Crystal record: Ca2AgBiSe4 (P2/m)

The starting structure is a calculated one from the Alexandria database (agm004821444).

Method
VASP relaxed the cell in r2SCAN, with PBE PAW potentials (Ca_sv, Se, Ag, Bi_d), a 450 eV cutoff, Gaussian smearing of 0.02 eV. That geometry also served for the hybrid HSE06 (VASP). A copy was also relaxed with PBEsol (GPAW).

Computing times, on virtual CPUs of a shared Intel Xeon server
Method | k-points | One run
r2SCAN (VASP) | 4×6×4 | not given
PBEsol (GPAW) | 4×6×4 | 3.2 min on 2 CPUs
SCAN (VASP) | 4×6×4 | not given
HSE06 (VASP) | 2×4×2 | not given
sX-LDA (VASP) | 2×4×2 | not given
One run is the wall time to compute the 8-atom cell from scratch, at fixed geometry with those k-points, plus any analysis of its bands, orbitals and charges, which differs between methods.

Spin-orbit coupling is left out of the properties listed below, though the crystal holds Bi.

Structure
The crystal is monoclinic (P2/m). Its primitive cell in JSON:
{"lattice_angstrom": [[7.1862, 0.0, 0.0105], [0.0, 4.2038, 0.0], [-2.4402, 0.0, 6.8438]], "species": ["Ca", "Ca", "Se", "Se", "Se", "Se", "Ag", "Bi"], "fractional": [[0.5, 0.5, 0.0], [0.5, 0.0, 0.5], [0.2489, 0.0, 0.7485], [0.7511, 0.0, 0.2515], [0.2462, 0.5, 0.2496], [0.7538, 0.5, 0.7504], [0.0, 0.0, 0.0], [0.0, 0.5, 0.5]]}

Properties
Band gap (eV): r2SCAN gives 1.10, HSE06 gives 1.56, PBEsol gives 0.63
Formation energy (eV/atom): r2SCAN gives −1.242, PBEsol gives −1.058
Volume per atom (Å³): r2SCAN gives 25.86, PBEsol gives 24.93
Bulk modulus (GPa): r2SCAN gives 56, PBEsol gives 58
Harmonic-mean hole mass (m_e): r2SCAN gives 0.46, PBEsol gives 0.37

In r2SCAN the gap is nearly direct; the valence edge is mainly Se p and Ag d.

Stability
At 0 K, the machine-learned potential PET-MAD-S 1.6 finds no imaginary vibration in a supercell of 16 atoms.